Relaxed structures from a DFT study of interstitial Au in WSe2 (P63/mmc)

They can include metastable forms and reference structures, such as a clean host or a free molecule. Learned potentials proposed many of the starting structures, and made any amorphous part.

A periodic cell (AuSe36W18, net moment 1 μB), relaxed in HSE06:
55
Lattice="9.9001 0 0 4.95 8.5737 0 0 0 13.1509" pbc="T T T"
Se 4.956 0.973 1.747
Se 3.317 3.812 1.748
Se 9.901 3.807 1.731
Se 8.244 6.678 1.731
Se 11.557 6.677 1.733
Se 1.686 0.978 1.786
Se 8.218 0.975 1.79
Se 6.589 3.81 1.752
Se 4.949 6.638 1.788
W 3.325 1.921 3.426
W 6.573 1.921 3.43
W 9.898 1.913 3.406
W 4.948 4.738 3.432
W 8.245 4.762 3.382
W 11.549 4.757 3.38
W 6.604 7.62 3.407
W 9.892 7.626 3.381
W 13.187 7.617 3.411
Se 9.902 3.825 5.033
Se 8.262 6.668 5.034
Se 11.536 6.664 5.033
Se 4.953 0.942 5.063
Se 1.659 0.963 5.051
Se 8.249 0.961 5.054
Se 3.291 3.824 5.064
Se 6.616 3.825 5.065
Se 4.953 6.671 5.055
Se 3.313 1.91 8.111
Se 6.588 1.906 8.11
Se 9.897 1.902 8.089
Se 4.947 4.748 8.111
Se 8.234 4.749 8.079
Se 11.559 4.75 8.08
Se 6.6 7.613 8.09
Se 9.897 7.631 8.081
Se 13.191 7.611 8.093
W 1.663 0.956 9.734
W 8.245 0.954 9.737
W 9.902 3.836 9.712
W 4.952 6.661 9.738
W 8.276 6.653 9.714
W 11.524 6.652 9.718
W 4.957 0.947 9.764
W 3.301 3.816 9.764
W 6.604 3.811 9.762
Se 3.293 1.897 11.411
Se 6.606 1.896 11.413
Se 9.9 1.935 11.356
Se 4.948 4.766 11.413
Se 8.26 4.763 11.392
Se 11.532 4.762 11.396
Se 6.631 7.598 11.354
Se 9.894 7.6 11.397
Se 13.163 7.596 11.358
Au -0.001 0 13.148

A periodic cell (AuSe36W18, charge -1), relaxed in HSE06:
55
Lattice="9.9001 0 0 4.95 8.5737 0 0 0 13.1509" pbc="T T T"
Se 1.694 0.98 1.799
Se 4.958 0.977 1.776
Se 8.216 0.973 1.806
Se 3.325 3.811 1.778
Se 6.582 3.807 1.785
Se 9.901 3.808 1.754
Se 4.946 6.641 1.8
Se 8.243 6.676 1.756
Se 11.553 6.674 1.76
W 9.9 1.906 3.421
W 11.552 4.75 3.405
W 8.242 4.758 3.407
W 6.599 7.626 3.422
W 9.887 7.63 3.407
W 13.191 7.621 3.43
W 3.33 1.923 3.463
W 6.576 1.92 3.468
W 4.949 4.745 3.472
Se 9.902 3.821 5.05
Se 4.954 0.937 5.094
Se 1.656 0.963 5.073
Se 8.256 0.959 5.078
Se 3.291 3.827 5.096
Se 6.614 3.825 5.095
Se 4.955 6.681 5.079
Se 8.256 6.667 5.053
Se 11.535 6.662 5.051
Se 8.236 4.748 8.05
Se 11.558 4.747 8.048
Se 9.895 7.636 8.05
Se 3.315 1.912 8.094
Se 6.593 1.907 8.091
Se 9.895 1.892 8.065
Se 4.948 4.753 8.094
Se 6.593 7.615 8.066
Se 13.194 7.611 8.071
W 4.963 0.943 9.737
W 8.251 0.948 9.722
W 1.659 0.953 9.715
W 3.298 3.824 9.739
W 6.607 3.815 9.738
W 9.901 3.829 9.673
W 11.519 6.65 9.681
W 4.95 6.667 9.723
W 8.274 6.654 9.677
Se 9.904 1.932 11.344
Se 6.633 7.602 11.339
Se 13.156 7.593 11.344
Se 3.297 1.899 11.384
Se 6.607 1.898 11.388
Se 4.949 4.766 11.39
Se 8.268 4.767 11.359
Se 11.525 4.763 11.367
Se 9.892 7.597 11.369
Au 14.846 8.572 13.148

A periodic cell (AuSe36W18, charge +1), relaxed in DD-RSH-CAM:
55
Lattice="9.9001 0 0 4.95 8.5737 0 0 0 13.1509" pbc="T T T"
Au 3.282 1.897 0.359
Se 9.896 3.817 1.748
Se 8.253 6.665 1.747
Se 1.48 0.857 1.771
Se 5.115 0.868 1.766
Se 8.249 0.962 1.758
Se 6.614 3.82 1.752
Se 3.308 3.998 1.763
Se 4.955 6.665 1.757
Se 11.55 6.67 1.751
W 3.292 1.899 3.316
W 6.623 1.925 3.426
W 9.863 1.923 3.427
W 4.978 4.771 3.425
W 8.253 4.765 3.404
W 11.52 4.776 3.418
W 6.596 7.579 3.425
W 9.898 7.586 3.418
W 13.194 7.616 3.409
Se 1.678 0.969 5.017
Se 4.922 0.97 5.015
Se 3.3 3.778 5.015
Se 8.247 0.948 5.077
Se 6.62 3.823 5.077
Se 9.895 3.821 5.076
Se 4.944 6.668 5.077
Se 8.255 6.662 5.075
Se 11.555 6.671 5.075
Se 3.301 1.905 8.107
Se 6.626 1.916 8.094
Se 9.872 1.911 8.094
Se 4.973 4.777 8.094
Se 8.252 4.764 8.14
Se 11.525 4.778 8.091
Se 6.591 7.593 8.093
Se 9.902 7.591 8.091
Se 13.196 7.617 8.135
W 1.596 0.921 9.716
W 5.018 0.917 9.717
W 3.303 3.889 9.717
W 8.254 0.968 9.773
W 6.596 3.808 9.773
W 9.919 3.804 9.772
W 4.966 6.664 9.773
W 8.254 6.691 9.771
W 11.538 6.662 9.771
Se 3.301 1.905 11.181
Se 6.593 1.895 11.422
Se 9.906 1.891 11.421
Se 4.94 4.76 11.422
Se 8.251 4.763 11.419
Se 11.555 4.761 11.424
Se 6.593 7.63 11.422
Se 9.903 7.625 11.424
Se 13.195 7.615 11.42

A periodic cell (AuSe36W18, net moment 1 μB), relaxed in DD-RSH-CAM:
55
Lattice="9.9001 0 0 4.95 8.5737 0 0 0 13.1509" pbc="T T T"
Se 4.956 0.974 1.744
Se 3.318 3.812 1.745
Se 6.589 3.81 1.749
Se 9.902 3.807 1.728
Se 8.244 6.678 1.728
Se 11.557 6.677 1.73
Se 1.689 0.979 1.788
Se 8.217 0.977 1.792
Se 4.949 6.636 1.79
W 3.326 1.922 3.428
W 6.573 1.921 3.432
W 9.898 1.913 3.409
W 4.948 4.737 3.434
W 8.245 4.762 3.383
W 11.549 4.757 3.381
W 6.605 7.62 3.41
W 9.892 7.626 3.381
W 13.186 7.617 3.413
Se 9.903 3.826 5.038
Se 8.263 6.668 5.039
Se 11.536 6.664 5.038
Se 4.953 0.942 5.068
Se 1.66 0.963 5.057
Se 8.249 0.961 5.061
Se 3.291 3.824 5.069
Se 6.616 3.825 5.07
Se 4.954 6.671 5.061
Se 3.314 1.91 8.106
Se 6.587 1.906 8.105
Se 9.896 1.902 8.083
Se 4.947 4.747 8.106
Se 8.234 4.749 8.074
Se 11.558 4.75 8.075
Se 6.6 7.612 8.084
Se 9.896 7.631 8.076
Se 13.19 7.61 8.087
W 1.663 0.957 9.731
W 8.245 0.954 9.734
W 9.902 3.836 9.71
W 4.952 6.66 9.735
W 8.277 6.652 9.712
W 11.523 6.651 9.717
W 4.957 0.947 9.763
W 3.3 3.817 9.763
W 6.604 3.812 9.762
Se 3.293 1.896 11.414
Se 6.606 1.895 11.416
Se 9.9 1.938 11.354
Se 4.948 4.766 11.416
Se 8.26 4.763 11.396
Se 11.531 4.761 11.4
Se 6.633 7.597 11.353
Se 9.893 7.6 11.401
Se 13.161 7.594 11.357
Au -0.001 0 13.148

A periodic cell (AuSe36W18, charge -1), relaxed in DD-RSH-CAM:
55
Lattice="9.9001 0 0 4.95 8.5737 0 0 0 13.1509" pbc="T T T"
Se 9.901 3.808 1.749
Se 1.696 0.982 1.798
Se 4.958 0.977 1.769
Se 8.215 0.974 1.805
Se 3.326 3.811 1.771
Se 6.582 3.807 1.78
Se 4.946 6.639 1.8
Se 8.243 6.676 1.751
Se 11.553 6.675 1.755
W 9.9 1.907 3.422
W 11.552 4.749 3.403
W 8.242 4.758 3.405
W 6.6 7.626 3.423
W 9.887 7.63 3.405
W 13.19 7.62 3.43
W 3.331 1.924 3.462
W 6.575 1.921 3.467
W 4.949 4.744 3.471
Se 4.955 0.938 5.096
Se 1.657 0.963 5.076
Se 8.256 0.96 5.081
Se 3.292 3.827 5.098
Se 6.615 3.826 5.097
Se 9.902 3.822 5.052
Se 4.955 6.681 5.082
Se 8.257 6.667 5.056
Se 11.534 6.661 5.053
Se 8.235 4.748 8.048
Se 11.558 4.746 8.046
Se 9.895 7.636 8.048
Se 3.316 1.912 8.091
Se 6.592 1.907 8.088
Se 9.895 1.892 8.062
Se 4.948 4.752 8.092
Se 6.594 7.614 8.063
Se 13.193 7.61 8.068
W 4.963 0.943 9.739
W 8.25 0.948 9.721
W 1.66 0.953 9.714
W 3.297 3.825 9.741
W 6.607 3.815 9.74
W 9.901 3.829 9.674
W 11.518 6.649 9.682
W 4.95 6.667 9.722
W 8.275 6.654 9.678
Se 9.904 1.934 11.345
Se 6.635 7.601 11.34
Se 13.153 7.592 11.345
Se 3.297 1.899 11.389
Se 6.607 1.898 11.393
Se 4.949 4.766 11.395
Se 8.268 4.767 11.364
Se 11.524 4.763 11.373
Se 9.891 7.597 11.375
Au 14.846 8.572 13.148

A periodic cell (AuSe36W18, charge +1), relaxed in HSE06:
55
Lattice="9.9001 0 0 4.95 8.5737 0 0 0 13.1509" pbc="T T T"
Se 1.657 0.943 1.731
Se 8.247 0.949 1.728
Se 4.954 0.957 1.733
Se 3.309 3.812 1.73
Se 6.595 3.811 1.729
Se 9.898 3.81 1.733
Se 8.245 6.68 1.731
Se 11.557 6.676 1.731
Se 4.95 6.667 1.961
W 3.286 1.909 3.378
W 6.614 1.91 3.38
W 9.898 1.882 3.379
W 4.949 4.685 3.429
W 8.234 4.768 3.379
W 11.556 4.764 3.378
W 9.898 7.604 3.377
W 6.655 7.651 3.432
W 13.136 7.655 3.43
Se 4.954 0.955 5.014
Se 9.899 3.809 5.009
Se 4.949 6.667 5.037
Se 1.658 0.979 5.054
Se 8.248 0.98 5.056
Se 3.278 3.795 5.053
Se 6.624 3.795 5.056
Se 8.277 6.662 5.053
Se 11.526 6.657 5.053
Se 3.306 1.906 8.077
Se 6.595 1.904 8.08
Se 9.895 1.913 8.079
Se 4.95 4.797 8.141
Se 8.256 4.754 8.079
Se 11.531 4.752 8.077
Se 6.572 7.605 8.138
Se 9.903 7.627 8.077
Se 13.229 7.605 8.141
W 1.653 0.995 9.727
W 4.955 0.958 9.742
W 8.251 0.989 9.735
W 3.271 3.803 9.728
W 6.629 3.799 9.735
W 9.896 3.809 9.748
W 11.526 6.649 9.727
W 8.285 6.652 9.726
W 4.956 6.676 9.838
Se 3.295 1.91 11.392
Se 6.6 1.905 11.398
Se 9.898 1.909 11.403
Se 4.943 4.579 11.389
Se 8.255 4.757 11.403
Se 11.538 4.755 11.399
Se 9.902 7.612 11.392
Se 6.768 7.716 11.382
Se 13.036 7.706 11.388
Au 4.965 6.679 12.788

A periodic cell (AuSe36W18, charge +1), relaxed in DD-RSH-CAM:
55
Lattice="9.9001 0 0 4.95 8.5737 0 0 0 13.1509" pbc="T T T"
Se 1.657 0.942 1.731
Se 8.247 0.948 1.728
Se 4.955 0.957 1.733
Se 3.31 3.813 1.731
Se 6.595 3.812 1.729
Se 9.899 3.81 1.733
Se 8.244 6.681 1.732
Se 11.558 6.677 1.731
Se 4.95 6.667 1.973
W 3.286 1.909 3.38
W 6.614 1.91 3.382
W 9.898 1.882 3.381
W 4.949 4.684 3.435
W 8.234 4.768 3.381
W 11.556 4.764 3.38
W 9.898 7.604 3.379
W 6.657 7.652 3.438
W 13.135 7.655 3.436
Se 4.954 0.955 5.018
Se 9.899 3.809 5.013
Se 4.949 6.667 5.045
Se 1.659 0.98 5.06
Se 8.248 0.982 5.062
Se 3.277 3.794 5.059
Se 6.626 3.794 5.062
Se 8.278 6.662 5.059
Se 11.524 6.656 5.059
Se 3.306 1.906 8.071
Se 6.595 1.903 8.074
Se 9.895 1.913 8.073
Se 4.95 4.796 8.134
Se 8.256 4.753 8.073
Se 11.53 4.751 8.072
Se 6.573 7.605 8.132
Se 9.903 7.627 8.071
Se 13.227 7.605 8.134
W 1.653 0.996 9.723
W 4.955 0.958 9.74
W 8.25 0.989 9.731
W 3.271 3.803 9.724
W 6.629 3.798 9.731
W 9.896 3.809 9.745
W 11.525 6.649 9.723
W 8.286 6.652 9.722
W 4.956 6.676 9.832
Se 3.295 1.91 11.392
Se 6.6 1.905 11.398
Se 9.898 1.909 11.403
Se 4.943 4.579 11.384
Se 8.254 4.757 11.402
Se 11.537 4.754 11.398
Se 9.901 7.612 11.392
Se 6.768 7.716 11.377
Se 13.036 7.706 11.384
Au 4.965 6.679 12.796

A periodic cell (AuSe36W18, atomic moments summing to 0.9 μB), relaxed in r2SCAN+rVV10:
55
Lattice="9.9001 0 0 4.95 8.5737 0 0 0 13.1509" pbc="T T T"
Se 4.947 0.957 1.711
Se 8.26 0.956 1.713
Se 6.609 3.825 1.728
Se 4.97 6.665 1.73
Se 8.244 6.663 1.733
Se 11.555 6.66 1.711
Se 1.653 0.912 1.772
Se 3.343 3.832 1.77
Se 9.869 3.829 1.774
W 3.309 1.898 3.401
W 6.597 1.905 3.373
W 9.891 1.895 3.403
W 4.982 4.775 3.422
W 8.224 4.775 3.426
W 11.552 4.766 3.399
W 6.602 7.587 3.428
W 9.9 7.614 3.375
W 13.204 7.609 3.373
Se 4.965 0.947 5.037
Se 8.24 0.943 5.035
Se 11.556 6.678 5.036
Se 1.656 0.949 5.057
Se 3.312 3.816 5.054
Se 6.606 3.794 5.069
Se 9.902 3.813 5.056
Se 4.944 6.676 5.07
Se 8.27 6.677 5.071
Se 3.297 1.902 8.088
Se 6.594 1.921 8.076
Se 9.888 1.9 8.09
Se 4.96 4.773 8.109
Se 8.235 4.769 8.107
Se 11.544 4.766 8.087
Se 6.594 7.611 8.108
Se 9.88 7.612 8.073
Se 13.206 7.613 8.074
W 1.647 0.95 9.745
W 4.975 0.941 9.719
W 8.218 0.94 9.722
W 3.309 3.82 9.741
W 9.89 3.817 9.744
W 11.548 6.702 9.716
W 6.603 3.81 9.771
W 4.946 6.68 9.772
W 8.25 6.675 9.77
Se 3.33 1.886 11.37
Se 6.591 1.89 11.416
Se 9.857 1.883 11.374
Se 4.939 4.76 11.431
Se 8.253 4.759 11.433
Se 11.546 4.803 11.372
Se 6.595 7.629 11.433
Se 9.906 7.626 11.411
Se 13.18 7.625 11.415
Au 1.65 2.858 13.148
